Crystal record: NaLi2Fe3O6 (C2/m)

NaLi2Fe3O6 was modelled from NaFeO2 (R-3m) by replacing 66.7% of the Na by Li in an ordered pattern.

Structure relaxed by HSE06 in our DFT code. Relaxed separately: r2SCAN (our DFT code) and PBEsol (VASP).

Computing times, on virtual CPUs of a shared AMD EPYC server
Method | k-points | One run
HSE06 (our DFT code) | 7×7×6 | 87 s on 8 CPUs
HSE06 (VASP) | 3×3×3 | not given
PBEsol (VASP) | 7×7×6 | not given
r2SCAN (our DFT code) | 7×7×6 | 2.1 min on 1 CPU
PBEsol+DMFT (w2dynamics) | 8×8×6 | not given
One run is the wall time to compute the 12-atom cell from scratch, at fixed geometry with those k-points, plus any analysis of its bands, orbitals and charges, which differs between methods. Semilocal runs correct the energies, forces and stresses of HSE06 (VASP) for a coarse k-mesh, and a single run's time leaves them out. DMFT's k-points and times are for primitive cells, which can have fewer atoms, and one run covers its bands and all the iterations of its loop.

A machine-learned potential finds that this structure, once disturbed, distorts and gains at least 19 meV per atom. The density of states is a broadened average over interpolated bands, and can be 20% or more from the value at the Fermi level itself. The spins were started parallel, and another order may lie lower.

The crystal is monoclinic (C2/m). Its primitive cell in fractional coordinates:
a, b, c = 5.159, 5.155, 5.314 Å; α, β, γ = 108.62°, 99.18°, 60.03°
O 0.6667 0.4221 0.2864
O 0.0083 0.7611 0.28
O 0.325 0.1027 0.28
O 0.0083 0.2306 0.72
O 0.325 0.5722 0.72
O 0.6667 0.9113 0.7136
Li 0.0036 0.9982 0
Li 0.3298 0.3351 0
Na 0.6667 0.6667 0
Fe 0.0023 0.4989 0.5
Fe 0.331 0.8345 0.5
Fe 0.6667 0.1667 0.5

Property | Method and value
Band gap (eV) | HSE06 gives 2.66, r2SCAN gives 0.77, PBEsol gives 0.00
Formation energy (eV/atom) | HSE06 gives −1.832, r2SCAN gives −1.806
Spin moment per atom (μB) | HSE06 gives 1.25, r2SCAN gives 1.25, PBEsol gives 0.59
Volume per atom (Å³) | HSE06 gives 9.67, r2SCAN gives 9.66
Density of states within 0.4 eV of E_F (states/eV per atom) | PBEsol gives 0.55

OptPBE-vdW in the program VASP has no result, as its relaxation didn't settle in 14 steps. Dynamical mean-field theory (PBEsol+DMFT in w2dynamics; U = 7.2 eV and J = 0.82 eV on Fe d; a static U of 8 eV on O p) describes the paramagnet at 600 K. Such results depend on U and J, and a gap is typically 0.6 eV off. The paramagnet is an insulator, whose states are 41% Fe d just below the gap and 97% just above. It has a gap of about 4.1 eV and unscreened d moments of up to 4.7 μB.